Relaxed structures: Al2BAs3

The outermost plane of As on both faces of a (010) film of Al2BAs3 was replaced by P or Sb. The film has 12 atoms in its cell. They relaxed, at the in-plane lattice that an earlier step gave it.

A (010) film of Al2BAs3, about 11 Å thick (on the ordered crystal's own axes), relaxed in PBEsol (Quantum ESPRESSO):
12
Lattice="3.7566 0 0 0 5.468 0 0 0 22.4274" pbc="T T F"
As 1.878 3.838 6.404
Al 0 5.198 6.975
B 1.878 2.867 8.288
As 0 1.724 8.359
As 1.878 4.037 10.033
Al 0 0.108 10.249
Al 1.878 2.842 12.178
As 0 1.303 12.395
B 0 0.133 14.139
As 1.878 4.458 14.069
Al 1.878 2.464 15.453
As 0 1.104 16.023

A (010) film of Al2BAs3, about 11 Å thick (on the ordered crystal's own axes), relaxed in mBEEF (VASP):
12
Lattice="3.7566 0 0 0 5.468 0 0 0 22.4274" pbc="T T F"
As 1.878 3.864 6.444
Al 0 5.223 6.941
B 1.878 2.861 8.311
As 0 1.708 8.359
As 1.878 4.029 10.054
Al 0 0.087 10.242
Al 1.878 2.821 12.185
As 0 1.295 12.374
B 0 0.127 14.117
As 1.878 4.442 14.068
Al 1.878 2.489 15.487
As 0 1.13 15.984

A (010) film of Al2BAs3, about 11 Å thick (on the ordered crystal's own axes), with P for the outermost As, relaxed in PBEsol (Quantum ESPRESSO):
12
Lattice="3.7566 0 0 0 5.468 0 0 0 22.6205" pbc="T T F"
P 1.878 3.885 6.658
Al 0 5.142 7.132
As 0 1.724 8.428
B 1.878 2.879 8.364
As 1.878 4.029 10.135
Al 0 0.112 10.334
Al 1.878 2.846 12.286
As 0 1.295 12.485
As 1.878 4.458 14.193
B 0 0.145 14.256
Al 1.878 2.408 15.488
P 0 1.151 15.962

A (010) film of Al2BAs3, about 11 Å thick (on the ordered crystal's own axes), with P for the outermost As, relaxed in mBEEF (VASP):
12
Lattice="3.7566 0 0 0 5.468 0 0 0 22.6205" pbc="T T F"
P 1.878 3.914 6.693
Al 0 5.162 7.102
As 0 1.708 8.432
B 1.878 2.873 8.385
As 1.878 4.023 10.154
Al 0 0.091 10.331
Al 1.878 2.825 12.289
As 0 1.289 12.466
B 0 0.139 14.235
As 1.878 4.442 14.189
Al 1.878 2.428 15.518
P 0 1.18 15.927

A (010) film of Al2BAs3, about 11 Å thick (on the ordered crystal's own axes), with Sb for the outermost As, relaxed in PBEsol (Quantum ESPRESSO):
12
Lattice="3.7566 0 0 0 5.468 0 0 0 22.6205" pbc="T T F"
Sb 1.878 3.722 6.241
Al 0 5.34 6.982
B 1.878 2.847 8.405
As 0 1.732 8.519
As 1.878 4.042 10.116
Al 0 0.089 10.37
Al 1.878 2.823 12.251
As 0 1.308 12.504
As 1.878 4.466 14.102
B 0 0.113 14.215
Al 1.878 2.606 15.639
Sb 0 0.988 16.379

A (010) film of Al2BAs3, about 11 Å thick (on the ordered crystal's own axes), with Sb for the outermost As, relaxed in mBEEF (VASP):
12
Lattice="3.7566 0 0 0 5.468 0 0 0 22.6205" pbc="T T F"
Sb 1.878 3.766 6.276
Al 0 5.376 6.902
B 1.878 2.835 8.435
As 0 1.703 8.499
As 1.878 4.025 10.146
Al 0 0.065 10.349
Al 1.878 2.799 12.271
As 0 1.291 12.474
As 1.878 4.437 14.121
B 0 0.101 14.185
Al 1.878 2.642 15.718
Sb 0 1.032 16.345
